Relaxed structures: Al2AsN

In Al2AsN, one Al atom in 16 (site 3 of 4) was replaced by Ga or Sn. All runs used one cell of 32 atoms, in which the atoms and the lattice relaxed.

Al2AsN (Cm), relaxed in r2SCAN (VASP):
{"group": "Cm", "cell": {"a": 12.89, "b": 3.559, "c": 6.118, "beta": 117.05}, "sites": [["Al", "2a", 0.2241, 0.5, 0.333], ["Al", "2a", 0.2804, 0, 0.9916], ["Al", "2a", 0.4965, 0.5, 0.3052], ["Al", "2a", 0.4968, 0, 0.8738], ["As", "2a", 0.0742, 0, 0.7545], ["As", "2a", 0.2956, 0, 0.6109], ["N", "2a", 0.0471, 0.5, 0.2155], ["N", "2a", 0.3253, 0.5, 0.1554]]}

Al2AsN (Cm), relaxed in PBEsol (VASP):
{"group": "Cm", "cell": {"a": 12.886, "b": 3.567, "c": 6.098, "beta": 117.32}, "sites": [["Al", "2a", 0.2213, 0.5, 0.32], ["Al", "2a", 0.2854, 0, 0.9989], ["Al", "2a", 0.4933, 0, 0.8719], ["Al", "2a", 0.4994, 0.5, 0.3093], ["As", "2a", 0.0766, 0, 0.7634], ["As", "2a", 0.2909, 0, 0.6032], ["N", "2a", 0.0449, 0.5, 0.2168], ["N", "2a", 0.3281, 0.5, 0.1566]]}

Ga substituting for Al (site 3 of 4) in Al2AsN (Cm), 1 in 16, relaxed in r2SCAN (VASP):
32
Lattice="3.5567 6.123 -0.0647 -3.5567 6.123 -0.0647 -3.5567 -0.1184 11.4905" pbc="T T T"
Al -0.01 7.997 -0.051
Al 0.01 1.874 0.014
Ga -1.778 5.292 0.01
Al 1.778 5.366 -0.02
N 0.001 8.125 1.915
N -0.001 2.002 1.979
As -1.778 4.992 2.338
As 1.778 4.972 2.294
Al -1.778 7.404 2.443
Al 1.778 7.394 2.44
Al 0.003 3.691 3.131
Al -0.003 9.814 3.066
As -1.778 7.195 4.817
As -1.778 1.06 4.875
N -3.556 4.049 5.164
N 0 4.049 5.164
Al -1.778 4.904 5.733
Al -3.561 8.382 5.694
Al 0.004 8.382 5.694
Al -1.778 11.023 5.67
N -5.335 5.007 7.703
N -1.778 5.007 7.698
As -3.561 7.97 8.005
As -3.552 1.847 8.069
Al -3.56 4.27 8.215
Al -3.553 10.393 8.151
Al -1.778 6.701 8.839
Al -5.335 6.699 8.863
As -3.573 10.161 10.519
As -3.54 4.038 10.584
N -1.778 7.034 10.869
N -5.335 7.06 10.861

Ga substituting for Al (site 3 of 4) in Al2AsN (Cm), 1 in 16, relaxed in PBEsol (VASP):
32
Lattice="3.5648 6.1032 -0.0494 -3.5648 6.1032 -0.0494 -3.5648 -0.0896 11.4573" pbc="T T T"
Al -0.009 7.971 -0.063
Al 0.009 1.867 -0.013
Al 1.782 5.35 0.031
Ga -1.782 5.275 0.059
N -0.002 1.99 1.945
N 0.002 8.093 1.896
As 1.782 4.941 2.353
As -1.782 4.966 2.394
Al -1.782 7.401 2.395
Al 1.782 7.388 2.397
Al 0 9.731 3.112
Al 0 3.627 3.161
As -1.782 1.11 4.837
As -1.782 7.228 4.792
N -3.563 4.075 5.184
N -0.002 4.075 5.184
Al -1.782 4.917 5.701
Al -3.57 8.384 5.735
Al 0.005 8.384 5.735
Al -1.782 11.013 5.653
N -5.347 5.005 7.666
N -1.782 5.008 7.663
As -3.571 7.949 8.049
As -3.558 1.846 8.098
Al -3.562 10.397 8.102
Al -3.568 4.294 8.152
Al -5.347 6.642 8.883
Al -1.782 6.65 8.86
As -3.549 4.08 10.542
As -3.58 10.183 10.492
N -5.347 7.067 10.868
N -1.782 7.05 10.876

Sn substituting for Al (site 3 of 4) in Al2AsN (Cm), 1 in 16, relaxed in r2SCAN (VASP):
32
Lattice="3.558 6.1861 -0.0956 -3.558 6.1861 -0.0956 -3.558 -0.1757 11.6186" pbc="T T T"
Al -0.001 8.028 -0.067
Al 0.001 1.842 0.029
Sn -1.779 5.234 0.034
Al 1.779 5.445 -0.047
N 0.002 8.207 1.898
N -0.002 2.021 1.994
As 1.779 5.048 2.263
As -1.779 5.075 2.514
Al -1.779 7.538 2.49
Al 1.779 7.475 2.463
Al -0.049 9.899 3.076
Al 0.049 3.713 3.172
As -1.779 1.038 4.932
As -1.779 7.239 4.866
N -3.568 4.075 5.206
N 0.01 4.075 5.206
Al -3.567 8.465 5.701
Al 0.009 8.465 5.701
Al -1.779 11.114 5.689
Al -1.779 4.929 5.789
N -5.337 5.048 7.774
N -1.779 5.042 7.765
As -3.554 8.045 8.018
As -3.562 1.858 8.114
Al -3.565 4.295 8.25
Al -3.551 10.481 8.154
Al -5.337 6.767 8.862
Al -1.779 6.753 8.874
As -3.69 10.091 10.523
As -3.427 3.905 10.619
N -1.779 7.034 10.922
N -5.337 7.066 10.901

Sn substituting for Al (site 3 of 4) in Al2AsN (Cm), 1 in 16, relaxed in PBEsol (VASP):
32
Lattice="3.5641 6.1751 -0.1011 -3.5641 6.1751 -0.1011 -3.5641 -0.1863 11.585" pbc="T T T"
Al -0.002 7.999 -0.1
Al 0.002 1.824 0.001
Al 1.782 5.429 -0.021
Sn -1.782 5.202 0.056
N 0.005 8.185 1.86
N -0.005 2.01 1.961
As 1.782 5.013 2.297
Al -1.782 7.538 2.427
Al 1.782 7.468 2.411
As -1.782 5.071 2.554
Al -0.036 9.84 3.08
Al 0.036 3.665 3.181
As -1.782 7.266 4.823
As -1.782 1.055 4.898
N -3.568 4.091 5.207
N 0.004 4.091 5.207
Al -1.782 11.101 5.644
Al -1.782 4.937 5.748
Al -3.58 8.467 5.701
Al 0.016 8.467 5.701
N -5.346 5.033 7.728
N -1.782 5.03 7.722
As -3.561 8.011 8.019
As -3.567 1.836 8.12
Al -3.572 4.295 8.183
Al 0.008 4.295 8.183
Al -5.346 6.712 8.855
Al -1.782 6.703 8.866
As -3.703 10.064 10.461
As -3.425 3.889 10.563
N -5.346 7.028 10.874
N -1.782 7.011 10.894
